Orthorhombic Co9Cu5 from first principles

The starting structure is that of Co (P6_3/mmc), with 5/14 of the Co replaced by Cu in one ordered arrangement.

The geometry is from PBEsol (VASP, 500 eV cutoff) under symmetry constraints. Values from the machine-learned potential SevenNet-0 follow a separate relaxation.

Computing times, on virtual CPUs of a shared Intel Xeon server
Method | k-points | One run
PBEsol (VASP) | 8×7×7 | 3.6 min on 16 CPUs
SevenNet-0 | n/a | under 1 s on 1 CPU
One run is the wall time to compute the 14-atom cell from scratch, at fixed geometry with those k-points, plus any analysis of its bands, orbitals and charges, which differs between methods.

The density of states is a broadened average over interpolated bands, and can be 20% or more from the value at the Fermi level itself. The spins were started parallel, and another order may lie lower.

The crystal is orthorhombic (Amm2). Its primitive cell in POSCAR format:
Co9Cu5
1.0
-4.0175 0 0
0 0 4.3359
0 8.6004 2.1679
Co Cu
9 5
Direct
0.5 0.9454 0.433
0 0.0501 0.5714
0.5 0.8159 0.7126
0 0.8974 0.8572
0.5 0.6743 0
0 0.7545 0.1428
0.5 0.5285 0.2874
0 0.6216 0.4286
0.5 0.3784 0.567
0 0.3313 0
0.5 0.0957 0.1441
0 0.1899 0.2874
0 0.4773 0.7126
0.5 0.2397 0.8559

At 0 K, SevenNet-0 finds no imaginary vibration in a supercell of 56 atoms. In PBEsol it is unstable against its elements.

Formation energy (eV/atom): PBEsol gives 0.116, SevenNet-0 gives 0.093
Spin moment per atom (μB): PBEsol gives 1.01
Volume per atom (Å³): PBEsol gives 10.70, SevenNet-0 gives 11.17
Bulk modulus (GPa): SevenNet-0 gives 168
Density of states within 0.4 eV of E_F (states/eV per atom): PBEsol gives 0.96

It has no band gap in PBEsol, and the states at the Fermi level are mainly Co d.